Computed properties of Ta3NbC2N2 (Pmm2)

The starting structure is that of TaN (P-6m2), with 1/2 of the N replaced by C and 1/4 of the Ta replaced by Nb in one ordered arrangement.

How was it computed?
Structure relaxed by r2SCAN in our DFT code. Relaxed separately: PBEsol (our DFT code).

Computing times, on virtual CPUs of a shared AMD EPYC server
Method | k-points | One run
r2SCAN (our DFT code) | 12×12×3 | 87 s on 1 CPU
PBEsol (our DFT code) | 12×12×3 | 64 s on 1 CPU
r2SCAN-L (VASP) | 12×12×3 | not given
LAK (VASP) | 12×12×3 | not given
HSE06 (our DFT code) | 10×10×3 | 2.5 min on 4 CPUs
HSE06 (VASP) | 12×12×4 | not given
PBEsol+DMFT (w2dynamics) | 12×12×4 | not given
One run is the wall time to compute the 8-atom cell from scratch, at fixed geometry with those k-points, plus any analysis of its bands, orbitals and charges, which differs between methods. HSE06 (VASP) takes its exact exchange from every second k-point along each axis. DMFT's k-points and times are for primitive cells, which can have fewer atoms, and one run covers its bands and all the iterations of its loop.

The formation energy's elemental references include diamond-cubic C. The resistivity is only the part that phonons cause in a perfect, ordered crystal, by the Boltzmann equation with harmonic phonons and no thermal expansion. In tests, half of 74 compounds measured 1.1 to 2 times r2SCAN's value, or 1.2 to 2.1 times PBEsol's, in part from their defects. A quarter measured more, carbides often several times as much, and a few about a third less than was computed. Spin-orbit coupling is left out, and can matter with Ta: in tests with Ta, W, Re, Ir and Pt, leaving it out put the resistivity 4 to 36% low. With a mean free path under about 3 nm a real metal's resistivity begins to saturate. That is left out, and may be why PBEsol puts titanium's and vanadium's about 25% high. Vanadium's is 60% high in r2SCAN, which makes its coupling too strong. The mean over directions is the inverse of the mean conductivity, and is near a polycrystal's value.

Where are the atoms?
data_Ta3NbC2N2
_symmetry_space_group_name_H-M 'Pmm2'
_symmetry_Int_Tables_number 25
_cell_length_a 2.872
_cell_length_b 2.996
_cell_length_c 10.348
_cell_angle_alpha 90
_cell_angle_beta 90
_cell_angle_gamma 90
loop_
_atom_site_label
_atom_site_fract_x
_atom_site_fract_y
_atom_site_fract_z
C1 0 0.5 0.9122
C2 0 0 0.1675
N1 0 0 0.6638
N2 0 0.5 0.4238
Nb1 0.5 0.5 0.2516
Ta1 0.5 0 0.9977
Ta2 0.5 0.5 0.7484
Ta3 0.5 0 0.5016

What is known of its stability?
At 0 K, r2SCAN finds no imaginary vibration in a supercell of 320 atoms.

What does the calculation predict?
Method | Formation energy (eV/atom) | Volume per atom (Å³) | Resistivity from phonons at 300 K (mean over directions), in μΩ cm | Bulk modulus (GPa)
r2SCAN | −0.814 | 11.13 | 71.1 | n/a
PBEsol | −0.798 | 10.95 | 49.8 | 327

It has no band gap in r2SCAN, and the states at the Fermi level are mainly Ta d and Nb d. It has none in HSE06 either. Dynamical mean-field theory (PBEsol+DMFT in w2dynamics; U = 3.1 eV and J = 0.48 eV on Nb d; a static U of 6 eV on N p) describes the paramagnet at 600 K. Such results depend on U and J, and some true Mott insulators stay metals. The paramagnet is a Fermi liquid. It has a mass enhancement of 1.0 and no large unscreened d moment.